Relaxed structures: TiWRuCu

Films of TiWRuCu with (110) faces were cut to different thicknesses. Each has the bulk's composition, and bare surfaces. The in-plane lattice was held at the bulk's, and all atoms relaxed.

The (110) surface of TiWRuCu (P4mm), 4.4 Å film, relaxed in PBEsol (VASP):
8
Lattice="5.7683 0 0 0 4.4017 0 0 0 15.2008" pbc="T T F"
Ti 2.026 0 6.054
Cu 5.108 0 6.314
Ru 0.938 2.201 6.826
W 3.465 2.201 6.89
W 3.465 0 8.311
Ru 0.938 0 8.375
Cu 5.108 2.201 8.887
Ti 2.026 2.201 9.147

The (110) surface of TiWRuCu (P4mm), 6.6 Å film, relaxed in PBEsol (VASP):
12
Lattice="5.7683 0 0 0 4.4017 0 0 0 17.4017" pbc="T T F"
Cu 5.017 0 6.376
Ti 2.005 0 6.509
Ru 0.728 2.201 6.624
W 3.675 2.201 6.681
Ru 0.708 0 8.701
W 3.802 0 8.701
Ti 2.103 2.201 8.701
Cu 5.146 2.201 8.701
W 3.675 2.201 10.72
Ru 0.728 2.201 10.778
Ti 2.005 0 10.893
Cu 5.017 0 11.026

The (110) surface of TiWRuCu (P4mm), 8.8 Å film, relaxed in PBEsol (VASP):
16
Lattice="5.7683 0 0 0 4.4017 0 0 0 19.6025" pbc="T T F"
Cu 5.102 0 6.094
Ti 1.944 0 6.375
W 3.726 2.201 6.734
Ru 0.623 2.201 6.773
W 3.766 0 8.251
Ru 0.791 0 8.571
Ti 2.102 2.201 8.798
Cu 5.019 2.201 9.015
Cu 5.019 0 10.588
Ti 2.102 0 10.804
Ru 0.791 2.201 11.032
W 3.766 2.201 11.352
Ru 0.623 0 12.829
W 3.726 0 12.869
Ti 1.944 2.201 13.228
Cu 5.102 2.201 13.509
